Orthorhombic ZrTi2VO8 from first principles

This crystal was modelled from HfTi2VO8 (Cmm2; itself made from TiO2 by substitution) by replacing Hf by Zr.

Method
VASP relaxed the cell in PBE, with PBE PAW potentials (O, Ti_sv, V_sv, Zr_sv), a 520 eV cutoff, Gaussian smearing of 0.1 eV. A copy was also relaxed with the machine-learned potential PET-OMat-S.

Computing times, on virtual CPUs of a shared server
Method | k-points | One run
PBE (VASP) | 7×7×6 | 2.9 min on 6 CPUs
PET-OMat-S | n/a | under 1 s on 1 CPU
One run is the wall time to compute the 12-atom cell from scratch, at fixed geometry with those k-points, plus any analysis of its bands, orbitals and charges, which differs between methods.

PBE often misses the gap of magnetic compounds like this one. The spins were started parallel, and another order may lie lower.

Structure
The crystal is orthorhombic (Cmm2). Its primitive cell in extended XYZ format, in Å:
12
Lattice="3.2766 -3.3338 0 3.2766 3.3338 0 0 0 6.1191" pbc="T T T"
O 3.277 1.231 1.504
O 5.196 0 6.011
O 1.358 0 6.011
O 3.277 -1.231 1.504
O 3.277 1.319 4.578
O 5.253 0 3.13
O 1.3 0 3.13
O 3.277 -1.319 4.578
Ti 3.277 0 3.219
Ti 0 0 4.555
V 3.277 0 0.052
Zr 0 0 1.502

Zr has 6 O at 2.08 to 2.11 Å; Ti has 6 O at 1.89 to 2.11 Å; V has 6 O at 1.90 to 2.07 Å.

Stability
At 0 K, PET-OMat-S finds it unstable, with imaginary vibration at the zone centre (down to 101i cm⁻¹).

Properties
Formation energy (eV/atom): PBE gives −2.916
Spin moment per atom (μB): PBE gives 0.08
Volume per atom (Å³): PBE gives 11.14, PET-OMat-S gives 11.20

It has no band gap in PBE.